Trigonal CaIn2PbBr6 from first principles

The starting structure is a calculated one from the Alexandria database (agm004956229).

Structure relaxed by r2SCAN in the program VASP. Relaxed separately: the hybrid HSE06 (VASP), PBEsol (VASP) and the machine-learned potential SevenNet-0.

Computing times, on virtual CPUs of a shared AMD EPYC server
Method | k-points | One run
r2SCAN (VASP) | 4×4×4 | 3.3 min on 2 CPUs
PBEsol (VASP) | 4×4×4 | 2.2 min on 1 CPU
TPSS (VASP) | 4×4×4 | 4.3 min on 4 CPUs
mBEEF (VASP) | 4×4×4 | 4.8 min on 4 CPUs
DSH (VASP) | 2×2×2 | 3.8 min on 4 CPUs
HSE06 (VASP) | 2×2×2 | 2.7 min on 12 CPUs
SevenNet-0 | n/a | under 1 s on 1 CPU
One run is the wall time to compute the 10-atom cell from scratch, at fixed geometry with those k-points, plus any analysis of its bands, orbitals and charges, which differs between methods. One run of DSH (VASP) leaves out the run for its permittivity. Semilocal runs correct the energies, forces and stresses of HSE06 (VASP) for a coarse k-mesh, and a single run's time leaves them out.

Spin-orbit coupling is left out of the properties listed below, though the crystal holds Pb. The formation energy's elemental references include the Br2 molecule. The HSE06 k-mesh is coarse, which can put its gap about 0.05 eV off.

Property | r2SCAN | HSE06 | PBEsol | SevenNet-0
Band gap (eV) | 3.36 | 3.86 | 2.79 | n/a
Formation energy (eV/atom) | −1.402 | −1.290 | −1.226 | −1.276
Volume per atom (Å³) | 36.95 | 37.77 | 35.53 | 37.63
Mean static permittivity | n/a | n/a | 14.2 | n/a
Bulk modulus (GPa) | 19 | n/a | 21 | 22
Harmonic-mean electron mass (m_e) | 1.162 | n/a | n/a | n/a

In r2SCAN the valence edge is mainly Br p and In s.

At 0 K, PBEsol finds no imaginary vibration at the zone centre.

The crystal is trigonal (R3). Its primitive cell in POSCAR format:
CaIn2PbBr6
1.0
4.0152 2.3182 6.6158
-4.0152 2.3182 6.6158
0 -4.6363 6.6158
Ca Br In Pb
1 6 2 1
Direct
0.0019 0.0019 0.0019
0.3394 0.1516 0.7301
0.1516 0.7301 0.3394
0.7301 0.3394 0.1516
0.6576 0.8561 0.2139
0.8561 0.2139 0.6576
0.2139 0.6576 0.8561
0.7887 0.7887 0.7887
0.2897 0.2897 0.2897
0.5029 0.5029 0.5029

Ca has 6 Br at 2.88 to 2.92 Å; In has 6 Br at 3.29 to 3.40 Å; Pb has 6 Br at 3.01 to 3.04 Å.